Computed properties of CaMgFeGa2 (P4/mmm)

CaMgFeGa2 was built from CaMgCoGa2 (P4/mmm) by replacing Co by Fe.

VASP relaxed the cell in PBEsol, with PBE PAW potentials (Mg, Ca_sv, Fe, Ga_d), a 500 eV cutoff, Gaussian smearing of 0.1 eV. That geometry also served for r2SCAN (GPAW) and TASK (VASP). A copy was also relaxed with the machine-learned potential PET-OMat-S.

Computing times, on virtual CPUs of a shared Intel Xeon server
Method | k-points | One run
PBEsol (VASP) | 8×8×8 | not given
r2SCAN (GPAW) | 8×8×8 | 88 s on 8 CPUs
TASK (VASP) | 8×8×8 | not given
PET-OMat-S | n/a | under 1 s on 1 CPU
PBEsol+DMFT (w2dynamics) | 10×10×10 | not given
One run is the wall time to compute the 5-atom cell from scratch, at fixed geometry with those k-points, plus any analysis of its bands, orbitals and charges, which differs between methods. DMFT's k-points and times are for primitive cells, which can have fewer atoms, and one run covers its bands and all the iterations of its loop.

A machine-learned potential finds that this structure, once disturbed, distorts and gains at least 32 meV per atom. The properties listed below are for a state without spin. A further run found that under PBEsol a magnetic state lies lower, so the missing moment comes from the set-up and isn't that functional's prediction. Bulk CaMgFeGa2 was computed without spin, since parallel spins gain little or nothing in it. At its relaxed geometry under PBEsol, an antiparallel start keeps its moments and ends about 15 meV per magnetic atom lower, so the moment, gap and stability given are not the ground state's. TASK is a meta-GGA for band gaps, whose exchange depends strongly on the kinetic energy density, with LDA correlation. The density of states is a broadened average over interpolated bands, and can be 20% or more from the value at the Fermi level itself.

{"space_group": "P4/mmm (No. 123)", "abc_angstrom": [4.567, 4.567, 4.716], "angles": [90, 90, 90], "sites": [["Mg", "1c", 0.5, 0.5, 0], ["Ca", "1a", 0, 0, 0], ["Fe", "1d", 0.5, 0.5, 0.5], ["Ga", "2e", 0, 0.5, 0.5]]}

Property | Method and value
Formation energy (eV/atom) | PBEsol gives −0.185, PET-OMat-S gives −0.161
Volume per atom (Å³) | PBEsol gives 19.67, PET-OMat-S gives 20.63
Bulk modulus (GPa) | PET-OMat-S gives 61
Density of states at E_F (states/eV per atom) | PBEsol gives 0.51, r2SCAN gives 0.37, TASK gives 0.22

It has no band gap in PBEsol, and the states at the Fermi level are mainly Fe d. Dynamical mean-field theory (PBEsol+DMFT in w2dynamics; U = 6.6 eV and J = 0.82 eV on Fe d) describes the paramagnet at 600 K. Such results depend on U and J. The paramagnet is a Fermi liquid. It has a mass enhancement of 1.3 and no large unscreened d moment.

At 0 K, PET-OMat-S finds it unstable, with imaginary vibration in a supercell of 40 atoms (down to 56i cm⁻¹).